Relaxed structures: In3GaSbP3

Biaxial strain was applied to In3GaSbP3 in the (0001) plane. Positive strain is tensile. Indices refer to the conventional cell of the ordered crystal (R3m). On the cubic axes of the simpler crystal in which Ga and In, and P and Sb, aren't told apart, (0001) is of the type {111}. The atoms and the rest of the lattice relaxed, so that the only stress is the imposed one.

In3GaSbP3 (R3m), -0.5% biaxial strain in the (0001) plane, relaxed in LDA (VASP):
{"group": "R3m", "cell": {"a": 8.258, "c": 10.269}, "sites": [["Ga", "3a", 0, 0, 0.9865], ["In", "9b", 0.1739, 0.3478, 0.3392], ["P", "9b", 0.1736, 0.3473, 0.5862], ["Sb", "3a", 0, 0, 0.2372]]}

In3GaSbP3 (R3m), -0.5% biaxial strain in the (0001) plane, relaxed in PBE (our DFT code):
{"group": "R3m", "cell": {"a": 8.448, "c": 10.512}, "sites": [["Ga", "3a", 0, 0, 0.9865], ["In", "9b", 0.174, 0.3479, 0.3394], ["P", "9b", 0.1735, 0.3469, 0.586], ["Sb", "3a", 0, 0, 0.2373]]}

In3GaSbP3 (R3m), -0.5% biaxial strain in the (0001) plane, relaxed in r2SCAN (our DFT code):
{"group": "R3m", "cell": {"a": 8.362, "c": 10.399}, "sites": [["Ga", "3a", 0, 0, 0.9869], ["In", "9b", 0.1738, 0.3476, 0.3392], ["P", "9b", 0.1737, 0.3474, 0.5861], ["Sb", "3a", 0, 0, 0.2373]]}

In3GaSbP3 (R3m), -1% biaxial strain in the (0001) plane, relaxed in LDA (VASP):
{"group": "R3m", "cell": {"a": 8.216, "c": 10.303}, "sites": [["Ga", "3a", 0, 0, 0.9861], ["In", "9b", 0.1736, 0.3472, 0.3401], ["P", "9b", 0.1734, 0.3468, 0.586], ["Sb", "3a", 0, 0, 0.2358]]}

In3GaSbP3 (R3m), -1% biaxial strain in the (0001) plane, relaxed in PBE (our DFT code):
{"group": "R3m", "cell": {"a": 8.406, "c": 10.542}, "sites": [["Ga", "3a", 0, 0, 0.9861], ["In", "9b", 0.1737, 0.3475, 0.34], ["P", "9b", 0.1733, 0.3467, 0.5858], ["Sb", "3a", 0, 0, 0.2362]]}

In3GaSbP3 (R3m), -1% biaxial strain in the (0001) plane, relaxed in r2SCAN (our DFT code):
{"group": "R3m", "cell": {"a": 8.32, "c": 10.43}, "sites": [["Ga", "3a", 0, 0, 0.9865], ["In", "9b", 0.1736, 0.3471, 0.3399], ["P", "9b", 0.1736, 0.3471, 0.5859], ["Sb", "3a", 0, 0, 0.2361]]}

In3GaSbP3 (R3m), -1.5% biaxial strain in the (0001) plane, relaxed in LDA (VASP):
{"group": "R3m", "cell": {"a": 8.175, "c": 10.338}, "sites": [["Ga", "3a", 0, 0, 0.9856], ["In", "9b", 0.1733, 0.3467, 0.3409], ["P", "9b", 0.1732, 0.3464, 0.5858], ["Sb", "3a", 0, 0, 0.2344]]}

In3GaSbP3 (R3m), -1.5% biaxial strain in the (0001) plane, relaxed in PBE (our DFT code):
{"group": "R3m", "cell": {"a": 8.363, "c": 10.573}, "sites": [["Ga", "3a", 0, 0, 0.9857], ["In", "9b", 0.1735, 0.347, 0.3407], ["P", "9b", 0.1732, 0.3464, 0.5857], ["Sb", "3a", 0, 0, 0.2351]]}

In3GaSbP3 (R3m), -1.5% biaxial strain in the (0001) plane, relaxed in r2SCAN (our DFT code):
{"group": "R3m", "cell": {"a": 8.278, "c": 10.462}, "sites": [["Ga", "3a", 0, 0, 0.9861], ["In", "9b", 0.1733, 0.3466, 0.3406], ["P", "9b", 0.1734, 0.3468, 0.5858], ["Sb", "3a", 0, 0, 0.2349]]}

In3GaSbP3 (R3m), -1.5% biaxial strain in the (0001) plane, other dimensions held, relaxed in LDA (VASP):
{"group": "R3m", "cell": {"a": 8.175, "c": 10.236}, "sites": [["Ga", "3a", 0, 0, 0.9858], ["In", "9b", 0.1736, 0.3473, 0.3401], ["P", "9b", 0.1734, 0.3469, 0.5861], ["Sb", "3a", 0, 0, 0.2356]]}

In3GaSbP3 (R3m), -1.5% biaxial strain in the (0001) plane, other dimensions held, relaxed in PBE (our DFT code):
{"group": "R3m", "cell": {"a": 8.363, "c": 10.484}, "sites": [["Ga", "3a", 0, 0, 0.9859], ["In", "9b", 0.1737, 0.3474, 0.3401], ["P", "9b", 0.1733, 0.3467, 0.586], ["Sb", "3a", 0, 0, 0.2359]]}

In3GaSbP3 (R3m), -1.5% biaxial strain in the (0001) plane, other dimensions held, relaxed in r2SCAN (our DFT code):
{"group": "R3m", "cell": {"a": 8.278, "c": 10.368}, "sites": [["Ga", "3a", 0, 0, 0.9863], ["In", "9b", 0.1736, 0.3473, 0.3399], ["P", "9b", 0.1736, 0.3472, 0.586], ["Sb", "3a", 0, 0, 0.2359]]}
